Relaxed structures: MgZn5O6

The amount of Cl in MgZn5O6 was varied, by putting it in place of one O atom (site 4 of 4) in cells of 24 and 12 atoms. In each cell the atoms and the lattice relaxed.

MgZn5O6 (R3), relaxed in LDA (CP2K):
{"group": "R3", "cell": {"a": 5.564, "c": 15.526}, "sites": [["Mg", "3a", 0, 0, 0.666], ["O", "3a", 0, 0, 0.1258], ["O", "3a", 0, 0, 0.4613], ["O", "3a", 0, 0, 0.7929], ["O", "9b", 0.0024, 0.3343, 0.9599], ["Zn", "3a", 0, 0, 0.3343], ["Zn", "3a", 0, 0, 0.9992], ["Zn", "9b", 0.0001, 0.336, 0.5005]]}

Cl substituting for O (site 4 of 4) in MgZn5O6 (R3), 8.33% Cl, relaxed in r2SCAN (VASP):
24
Lattice="5.7188 0 0 -2.8594 4.9526 0 2.8594 -1.6509 10.6691" pbc="T T T"
Mg 0 3.302 0.026
O 1.886 0.009 0.575
O 4.768 1.629 0.575
O 1.924 3.315 0.575
Zn 1.711 0.321 2.488
Zn 4.585 1.321 2.488
Zn 2.282 3.311 2.488
O 2.859 1.651 3.337
Cl 0 3.302 3.344
O 5.719 0 3.372
Mg 5.719 0 5.391
Zn 2.859 1.651 5.381
Zn 0 3.302 5.858
O 1.879 0.037 6.021
O 4.747 1.609 6.021
O 1.952 3.307 6.021
Zn 1.899 0.062 8.037
Zn 4.716 1.613 8.037
Zn 1.963 3.278 8.037
O 0 3.302 8.521
O 5.719 0 8.614
O 2.859 1.651 8.721
Zn 0 3.302 10.514
Zn 5.719 0 10.581

Cl substituting for O (site 4 of 4) in MgZn5O6 (R3), 8.33% Cl, relaxed in PBEsol (Quantum ESPRESSO):
24
Lattice="5.7018 0 0 -2.8509 4.9379 0 2.8509 -1.646 10.6546" pbc="T T T"
Mg 0 3.292 0.028
O 1.877 0.019 0.578
O 4.747 1.616 0.578
O 1.929 3.303 0.578
Zn 1.708 0.322 2.486
Zn 4.569 1.318 2.486
Zn 2.276 3.298 2.486
O 2.851 1.646 3.344
Cl 0 3.292 3.331
O 5.702 0 3.365
Mg 5.702 0 5.386
Zn 2.851 1.646 5.382
Zn 0 3.292 5.817
O 1.882 0.034 6.014
O 4.731 1.613 6.014
O 1.939 3.291 6.014
Zn 1.897 0.056 8.024
Zn 4.705 1.615 8.024
Zn 1.951 3.267 8.024
O 0 3.292 8.523
O 5.702 0 8.599
O 2.851 1.646 8.702
Zn 0 3.292 10.506
Zn 5.702 0 10.563

Cl substituting for O (site 4 of 4) in MgZn5O6 (R3), 8.33% Cl, relaxed in LDA (CP2K):
24
Lattice="5.6588 0 0 -2.8294 4.9007 0 2.8294 -1.6336 10.5974" pbc="T T T"
Mg 0 3.267 0.033
O 1.857 0.033 0.579
O 4.701 1.592 0.579
O 1.93 3.276 0.579
Zn 1.7 0.317 2.474
Zn 4.534 1.313 2.474
Zn 2.254 3.27 2.474
O 5.659 0 3.337
O 2.829 1.634 3.331
Cl 0 3.267 3.316
Zn 2.829 1.634 5.35
Mg 5.659 0 5.358
Zn 0 3.267 5.775
O 1.881 0.035 5.988
O 4.688 1.611 5.988
O 1.919 3.254 5.988
Zn 1.887 0.052 7.98
Zn 4.67 1.608 7.98
Zn 1.931 3.24 7.98
O 5.659 0 8.544
O 0 3.267 8.485
O 2.829 1.634 8.648
Zn 0 3.267 10.449
Zn 5.659 0 10.495

Cl substituting for O (site 4 of 4) in MgZn5O6 (R3), 16.7% Cl, relaxed in r2SCAN (VASP):
12
Lattice="5.8173 0 0 -2.9087 5.0379 0 0 -3.3586 5.475" pbc="T T T"
Mg 0 3.359 0.058
Zn 2.909 1.679 0.314
O 1.914 -0.023 0.651
O -0.937 1.669 0.651
O 1.932 3.392 0.651
Zn 1.714 0.334 2.594
Zn -1.146 1.317 2.594
Zn 2.341 3.387 2.594
Cl 2.909 -1.679 3.381
O 2.909 1.679 3.41
O 0 0 3.501
Zn 2.909 1.679 5.433

Cl substituting for O (site 4 of 4) in MgZn5O6 (R3), 16.7% Cl, relaxed in PBEsol (Quantum ESPRESSO):
12
Lattice="5.7953 0 0 -2.8976 5.0188 0 0 -3.3459 5.4638" pbc="T T T"
Mg 0 3.346 0.061
Zn 2.898 1.673 0.308
O 1.901 -0.015 0.651
O -0.937 1.654 0.651
O 1.934 3.38 0.651
Zn 1.71 0.33 2.588
Zn -1.14 1.316 2.588
Zn 2.328 3.373 2.588
Cl 2.898 -1.673 3.372
O 2.898 1.673 3.408
O 0 0 3.49
Zn 2.898 1.673 5.422

Cl substituting for O (site 4 of 4) in MgZn5O6 (R3), 16.7% Cl, relaxed in LDA (CP2K):
12
Lattice="5.7528 0 0 -2.8764 4.9821 0 0 -3.3214 5.4365" pbc="T T T"
Mg 0 3.321 0.059
Zn 2.876 1.661 0.299
O 1.88 -0.001 0.654
O -0.939 1.628 0.654
O 1.936 3.355 0.654
Zn 1.704 0.32 2.577
Zn -1.129 1.316 2.577
Zn 2.302 3.346 2.577
Cl 2.876 -1.661 3.356
O 2.876 1.661 3.392
O 0 0 3.459
Zn 2.876 1.661 5.392
